Relaxed structures: WMoTe4

In WMoTe4, every W atom was replaced by Ti, V, Nb or Re. Each began in the structure of WMoTe4, and the atoms and the lattice relaxed within its symmetry.

WMoTe4 (P-6m2), relaxed in LDA (GPAW):
{"group": "P-6m2", "cell": {"a": 3.463, "c": 13.734}, "sites": [["Mo", "1f", "2/3", "1/3", 0.5], ["Te", "2h", "1/3", "2/3", 0.3696], ["Te", "2i", "2/3", "1/3", 0.1312], ["W", "1c", "1/3", "2/3", 0]]}

VMoTe4 (P-6m2), spin-polarized, relaxed in rev-vdW-DF2 (VASP):
{"group": "P-6m2", "cell": {"a": 3.559, "c": 13.775}, "sites": [["Mo", "1f", "2/3", "1/3", 0.5], ["Te", "2h", "1/3", "2/3", 0.369], ["Te", "2i", "2/3", "1/3", 0.1269], ["V", "1c", "1/3", "2/3", 0]]}

NbMoTe4 (P-6m2), relaxed in rev-vdW-DF2 (VASP):
{"group": "P-6m2", "cell": {"a": 3.604, "c": 13.81}, "sites": [["Mo", "1f", "2/3", "1/3", 0.5], ["Nb", "1c", "1/3", "2/3", 0], ["Te", "2h", "1/3", "2/3", 0.3706], ["Te", "2i", "2/3", "1/3", 0.1349]]}

ReMoTe4 (P-6m2), unstable to distortion according to a learned potential, relaxed in LDA (GPAW):
{"group": "P-6m2", "cell": {"a": 3.499, "c": 13.407}, "sites": [["Mo", "1f", "2/3", "1/3", 0.5], ["Re", "1c", "1/3", "2/3", 0], ["Te", "2h", "1/3", "2/3", 0.3674], ["Te", "2i", "2/3", "1/3", 0.1284]]}

VMoTe4 (P-6m2), held on the lattice of WMoTe4, spin-polarized, relaxed in rev-vdW-DF2 (VASP):
{"group": "P-6m2", "cell": {"a": 3.535, "c": 14.099}, "sites": [["Mo", "1f", "2/3", "1/3", 0.5], ["Te", "2h", "1/3", "2/3", 0.3711], ["Te", "2i", "2/3", "1/3", 0.1251], ["V", "1c", "1/3", "2/3", 0]]}
